Computed properties of MgSbS (Pmn21)

MgSbS was modelled from CoSbS (Pmn21) by replacing Co by Mg.

Our DFT code relaxed the cell in r2SCAN, with our DFT code's soft PAW datasets, plane waves to 500 eV, Gaussian smearing of 0.1 eV. A copy was also relaxed with PBEsol (our DFT code).

Computing times, on virtual CPUs of a shared AMD EPYC server
Method | k-points | One run
r2SCAN (our DFT code) | 10×7×6 | 82 s on 1 CPU
PBEsol (our DFT code) | 10×7×6 | 44 s on 1 CPU
r2SCAN (our DFT code, second run) | 10×7×6 | 36 s on 1 CPU
HSE06 (our DFT code) | 8×6×5 | 61 s on 4 CPUs
One run is the wall time to compute the 6-atom cell from scratch, at fixed geometry with those k-points, plus any analysis of its bands, orbitals and charges, which differs between methods.

The cell's proportions changed by 23% as it relaxed. A machine-learned potential finds that this structure, once disturbed, distorts and gains at least 59 meV per atom. The formation energy's elemental references include the S8 molecule. The plasma energy is the unscreened one, from the bands' slopes on the Fermi surface, which was sampled on a fine grid of its own, and not on the k-mesh. It is not the plasmon's energy, which is shifted by transitions between bands. Among metals that have been measured, Drude fits to optical data mostly come within 10% of such values for simple and noble metals. They are up to about 40% lower for transition metals and their compounds, and lower still for strongly correlated ones. The mean over directions is a root mean square. The product ρλ of resistivity and mean free path follows from the Fermi surface alone, which was sampled on a fine grid of its own, and not on the k-mesh. It assumes one mean free path λ for all electrons, and gives neither ρ nor λ by itself. The smaller it is, the less resistivity a thin film's or wire's surfaces add. As a guide to real films it is rough: among metals that have been measured, fits to resistivity against thickness match it for some, and are larger for most, at times tenfold. The mean over directions is a harmonic one.

The crystal is orthorhombic (Pmn21). Its primitive cell in extended XYZ format, in Å:
6
Lattice="3.5392 0 0 0 5.8047 0 0 0 6.7663" pbc="T T T"
S 0 0.561 4.225
S 1.77 5.244 0.842
Mg 0 1.004 0.015
Mg 1.77 4.801 3.398
Sb 0 2.416 2.578
Sb 1.77 3.388 5.961

At 0 K, PBEsol finds no imaginary vibration at the zone centre, though the machine-learned potential MACE-MPA-0 finds it unstable, with imaginary vibration in a supercell of 48 atoms (down to 95i cm⁻¹).

Method | Formation energy (eV/atom) | Volume per atom (Å³) | Drude plasma energy (mean over directions), in eV | Resistivity times mean free path, ρλ (mean over directions), in 10⁻¹⁶ Ω m²
r2SCAN | −0.694 | 23.17 | 3.69 | 27.1
PBEsol | −0.597 | 22.54 | 3.72 | 25.7

It has no band gap in r2SCAN, and the states at the Fermi level are mainly Sb p. It has none in HSE06 either. GAM in the program VASP disagrees on the formation energy, giving −0.250 eV/atom.